Crystal record: Ca2TiGeO6 (I4/m)

This crystal was built from CaTiO3 (I4/mcm) by replacing 50% of the Ti by Ge in an ordered pattern.

HSE06: hybrid DFT (VASP), gave the structure
r2SCAN: meta-GGA DFT (VASP), relaxed for itself
MACE-MPA-0: machine-learned potential, relaxed for itself
SCAN: meta-GGA DFT (VASP), at the HSE06 geometry

Computing times, on virtual CPUs of a shared Intel Xeon server
Method | k-points | One run
HSE06 (VASP) | 3×3×3 | 6.8 min on 8 CPUs
r2SCAN (VASP) | 7×7×7 | 5.7 min on 1 CPU
SCAN (VASP) | 7×7×7 | 6.3 min on 1 CPU
mTASK (VASP) | 7×7×7 | 32 min on 1 CPU
B3PW91 (VASP) | 3×3×3 | 6.3 min on 6 CPUs
MACE-MPA-0 | n/a | under 1 s on 1 CPU
One run is the wall time to compute the 10-atom cell from scratch, at fixed geometry with those k-points, plus any analysis of its bands, orbitals and charges, which differs between methods. Semilocal runs correct the energies, forces and stresses of HSE06 (VASP) and B3PW91 (VASP) for a coarse k-mesh, and a single run's time leaves them out.

A machine-learned potential finds that this structure, once disturbed, distorts and gains at least 15 meV per atom. The HSE06 k-mesh is coarse, which can put its gap about 0.05 eV off.

data_Ca2TiGeO6
_symmetry_space_group_name_H-M 'I4/m'
_symmetry_Int_Tables_number 87
_cell_length_a 5.301
_cell_length_b 5.301
_cell_length_c 7.644
_cell_angle_alpha 90
_cell_angle_beta 90
_cell_angle_gamma 90
loop_
_atom_site_label
_atom_site_fract_x
_atom_site_fract_y
_atom_site_fract_z
O1 0 0 0.2466
O2 0.295 0.197 0
Ca1 0 0.5 0.25
Ge1 0 0 0
Ti1 0 0 0.5

Band gap (eV): HSE06 gives 4.65, r2SCAN gives 3.41, SCAN gives 3.46
Formation energy (eV/atom): HSE06 gives −2.842, r2SCAN gives −3.008, MACE-MPA-0 gives −2.845
Volume per atom (Å³): HSE06 gives 10.74, r2SCAN gives 10.82, MACE-MPA-0 gives 11.11
Harmonic-mean electron mass (m_e): r2SCAN gives 0.806

In HSE06 the gap is nearly direct.

At 0 K, MACE-MPA-0 finds it unstable, with imaginary vibration at the zone centre (down to 114i cm⁻¹).